Relaxed structures: MgPtHgSi

In MgPtHgSi, one Hg atom in 8 was replaced by Al, Zn or Ag. All runs used one cell of 32 atoms, in which the atoms and the lattice relaxed.

Al substituting for Hg in MgPtHgSi (P63mc), 1 in 8, relaxed in PBE (VASP):
{"group": "P3m1", "cell": {"a": 8.284, "c": 10.21}, "sites": [["Al", "1a", 0, 0, 0.4057], ["Hg", "1b", "1/3", "2/3", 0.9175], ["Hg", "3d", 0.0442, 0.5221, 0.4282], ["Hg", "3d", 0.2927, 0.1463, 0.9213], ["Mg", "1a", 0, 0, 0.1087], ["Mg", "1b", "1/3", "2/3", 0.6139], ["Mg", "3d", 0.3632, 0.1816, 0.5737], ["Mg", "3d", 0.5162, 0.0323, 0.0863], ["Pt", "1a", 0, 0, 0.6484], ["Pt", "1b", "1/3", "2/3", 0.1806], ["Pt", "3d", 0.0009, 0.5004, 0.7502], ["Pt", "3d", 0.3231, 0.1616, 0.2808], ["Si", "1c", "2/3", "1/3", 0.2723], ["Si", "1c", "2/3", "1/3", 0.7637], ["Si", "3d", 0.1561, 0.3122, 0.7356], ["Si", "3d", 0.1728, 0.3455, 0.2535]]}

Zn substituting for Hg in MgPtHgSi (P63mc), 1 in 8, relaxed in PBE (VASP):
{"group": "P3m1", "cell": {"a": 8.613, "c": 8.995}, "sites": [["Hg", "1b", "1/3", "2/3", 0.9249], ["Hg", "3d", 0.3185, 0.1592, 0.9235], ["Hg", "3d", 0.5005, 0.001, 0.4261], ["Mg", "1a", 0, 0, 0.0903], ["Mg", "1b", "1/3", "2/3", 0.5855], ["Mg", "3d", 0.3356, 0.1678, 0.577], ["Mg", "3d", 0.5027, 0.0054, 0.0805], ["Pt", "1a", 0, 0, 0.6985], ["Pt", "1b", "1/3", "2/3", 0.2411], ["Pt", "3d", 0.3243, 0.1622, 0.2517], ["Pt", "3d", 0.5007, 0.0014, 0.7476], ["Si", "1c", "2/3", "1/3", 0.2484], ["Si", "1c", "2/3", "1/3", 0.7651], ["Si", "3d", 0.1642, 0.3284, 0.7456], ["Si", "3d", 0.1663, 0.3326, 0.2606], ["Zn", "1a", 0, 0, 0.4083]]}

Ag substituting for Hg in MgPtHgSi (P63mc), 1 in 8, relaxed in PBE (VASP):
{"group": "P3m1", "cell": {"a": 8.629, "c": 8.97}, "sites": [["Ag", "1a", 0, 0, 0.4133], ["Hg", "1b", "1/3", "2/3", 0.924], ["Hg", "3d", 0.3358, 0.1679, 0.9232], ["Hg", "3d", 0.5019, 0.0039, 0.4248], ["Mg", "1a", 0, 0, 0.0824], ["Mg", "1b", "1/3", "2/3", 0.5804], ["Mg", "3d", 0.0044, 0.5022, 0.084], ["Mg", "3d", 0.3222, 0.1611, 0.5768], ["Pt", "1a", 0, 0, 0.7415], ["Pt", "1b", "1/3", "2/3", 0.2478], ["Pt", "3d", 0.333, 0.1665, 0.2412], ["Pt", "3d", 0.5, 0.0001, 0.742], ["Si", "1c", "2/3", "1/3", 0.2486], ["Si", "1c", "2/3", "1/3", 0.7463], ["Si", "3d", 0.1644, 0.3288, 0.2618], ["Si", "3d", 0.1659, 0.3318, 0.7514]]}
